Relaxed structures: Zn4S3Te

In Zn4S3Te, a fraction x of the S atoms was replaced by Se. Every composition used one cell of 8 atoms with 3 of these sites, and the atoms and the lattice relaxed.

Zn4S3Te (Cm), relaxed in N12 (VASP):
{"group": "Cm", "cell": {"a": 14.52, "b": 3.918, "c": 6.77, "beta": 117.76}, "sites": [["S", "2a", 0.0556, 0.5, 0.2248], ["S", "2a", 0.0684, 0, 0.7357], ["S", "2a", 0.3131, 0.5, 0.1483], ["Te", "2a", 0.3142, 0, 0.6437], ["Zn", "2a", 0.0139, 0.5, 0.8438], ["Zn", "2a", 0.2355, 0.5, 0.3799], ["Zn", "2a", 0.2502, 0, 0.9364], ["Zn", "2a", 0.499, 0.5, 0.3374]]}

Zn4S3Te (Cm), relaxed in LDA (CP2K):
{"group": "Cm", "cell": {"a": 14.399, "b": 3.882, "c": 6.695, "beta": 117.7}, "sites": [["S", "2a", 0.0552, 0.5, 0.2249], ["S", "2a", 0.0688, 0, 0.7361], ["S", "2a", 0.3134, 0.5, 0.1484], ["Te", "2a", 0.3143, 0, 0.6432], ["Zn", "2a", 0.0142, 0.5, 0.8439], ["Zn", "2a", 0.2348, 0.5, 0.3784], ["Zn", "2a", 0.2501, 0, 0.9372], ["Zn", "2a", 0.499, 0.5, 0.3378]]}

Zn4SeS2Te (Cm), relaxed in r2SCAN (our DFT code):
{"group": "Cm", "cell": {"a": 14.803, "b": 3.99, "c": 6.893, "beta": 117.73}, "sites": [["S", "2a", 0.0579, 0.5, 0.2257], ["S", "2a", 0.0659, 0, 0.7331], ["Se", "2a", 0.3137, 0.5, 0.1484], ["Te", "2a", 0.3146, 0, 0.6451], ["Zn", "2a", 0.0048, 0, 0.3414], ["Zn", "2a", 0.0133, 0.5, 0.8442], ["Zn", "2a", 0.2353, 0.5, 0.3893], ["Zn", "2a", 0.2445, 0, 0.9228]]}

Zn4SeS2Te (Cm), relaxed in PBEsol (our DFT code):
{"group": "Cm", "cell": {"a": 14.708, "b": 3.962, "c": 6.845, "beta": 117.71}, "sites": [["S", "2a", 0.0575, 0.5, 0.2254], ["S", "2a", 0.0659, 0, 0.733], ["Se", "2a", 0.314, 0.5, 0.1487], ["Te", "2a", 0.3148, 0, 0.6451], ["Zn", "2a", 0.005, 0, 0.3419], ["Zn", "2a", 0.0136, 0.5, 0.8444], ["Zn", "2a", 0.2348, 0.5, 0.3887], ["Zn", "2a", 0.2445, 0, 0.9227]]}

Zn4SeS2Te (Cm), relaxed in N12 (VASP):
{"group": "Cm", "cell": {"a": 14.726, "b": 3.967, "c": 6.858, "beta": 117.74}, "sites": [["S", "2a", 0.0573, 0.5, 0.2257], ["S", "2a", 0.0663, 0, 0.7338], ["Se", "2a", 0.3137, 0.5, 0.1485], ["Te", "2a", 0.3147, 0, 0.6444], ["Zn", "2a", 0.0047, 0, 0.3422], ["Zn", "2a", 0.0135, 0.5, 0.8446], ["Zn", "2a", 0.2346, 0.5, 0.3884], ["Zn", "2a", 0.2451, 0, 0.9225]]}

Zn4SeS2Te (Cm), relaxed in LDA (CP2K):
{"group": "Cm", "cell": {"a": 14.595, "b": 3.928, "c": 6.785, "beta": 117.68}, "sites": [["S", "2a", 0.0574, 0.5, 0.2255], ["S", "2a", 0.0659, 0, 0.7332], ["Se", "2a", 0.3142, 0.5, 0.1488], ["Te", "2a", 0.3148, 0, 0.6451], ["Zn", "2a", 0.005, 0, 0.3419], ["Zn", "2a", 0.0137, 0.5, 0.8447], ["Zn", "2a", 0.2346, 0.5, 0.388], ["Zn", "2a", 0.2444, 0, 0.9229]]}

Zn4Se2STe (Cm), relaxed in r2SCAN (our DFT code):
{"group": "Cm", "cell": {"a": 14.978, "b": 4.037, "c": 6.975, "beta": 117.72}, "sites": [["S", "2a", 0.0583, 0.5, 0.2254], ["Se", "2a", 0.066, 0, 0.7337], ["Se", "2a", 0.3153, 0.5, 0.1507], ["Te", "2a", 0.3121, 0, 0.6416], ["Zn", "2a", 0.0037, 0, 0.3314], ["Zn", "2a", 0.0088, 0.5, 0.849], ["Zn", "2a", 0.2354, 0.5, 0.3884], ["Zn", "2a", 0.2503, 0, 0.9298]]}

Zn4Se2STe (Cm), relaxed in PBEsol (our DFT code):
{"group": "Cm", "cell": {"a": 14.878, "b": 4.01, "c": 6.928, "beta": 117.7}, "sites": [["S", "2a", 0.058, 0.5, 0.2252], ["Se", "2a", 0.066, 0, 0.7335], ["Se", "2a", 0.3155, 0.5, 0.1512], ["Te", "2a", 0.3121, 0, 0.6414], ["Zn", "2a", 0.004, 0, 0.3315], ["Zn", "2a", 0.0089, 0.5, 0.8492], ["Zn", "2a", 0.235, 0.5, 0.3879], ["Zn", "2a", 0.2505, 0, 0.9301]]}

Zn4Se2STe (Cm), relaxed in N12 (VASP):
{"group": "Cm", "cell": {"a": 14.905, "b": 4.018, "c": 6.948, "beta": 117.72}, "sites": [["S", "2a", 0.0582, 0.5, 0.2253], ["Se", "2a", 0.0659, 0, 0.7334], ["Se", "2a", 0.3153, 0.5, 0.1507], ["Te", "2a", 0.3121, 0, 0.6417], ["Zn", "2a", 0.0036, 0, 0.331], ["Zn", "2a", 0.009, 0.5, 0.8496], ["Zn", "2a", 0.2354, 0.5, 0.3885], ["Zn", "2a", 0.2505, 0, 0.9297]]}

Zn4Se3Te (Cm), relaxed in N12 (VASP):
{"group": "Cm", "cell": {"a": 15.1, "b": 4.07, "c": 7.039, "beta": 117.77}, "sites": [["Se", "2a", 0.0589, 0.5, 0.2269], ["Se", "2a", 0.0658, 0, 0.7326], ["Se", "2a", 0.3131, 0.5, 0.1473], ["Te", "2a", 0.3134, 0, 0.6447], ["Zn", "2a", 0.0078, 0.5, 0.8394], ["Zn", "2a", 0.2422, 0.5, 0.396], ["Zn", "2a", 0.2495, 0, 0.9276], ["Zn", "2a", 0.4995, 0.5, 0.3354]]}

Zn4Se3Te (Cm), relaxed in LDA (CP2K):
{"group": "Cm", "cell": {"a": 14.949, "b": 4.026, "c": 6.957, "beta": 117.73}, "sites": [["Se", "2a", 0.0584, 0.5, 0.2268], ["Se", "2a", 0.0663, 0, 0.7332], ["Se", "2a", 0.3132, 0.5, 0.1475], ["Te", "2a", 0.3136, 0, 0.6443], ["Zn", "2a", 0.0082, 0.5, 0.8394], ["Zn", "2a", 0.2412, 0.5, 0.3945], ["Zn", "2a", 0.2499, 0, 0.9284], ["Zn", "2a", 0.4993, 0.5, 0.3359]]}
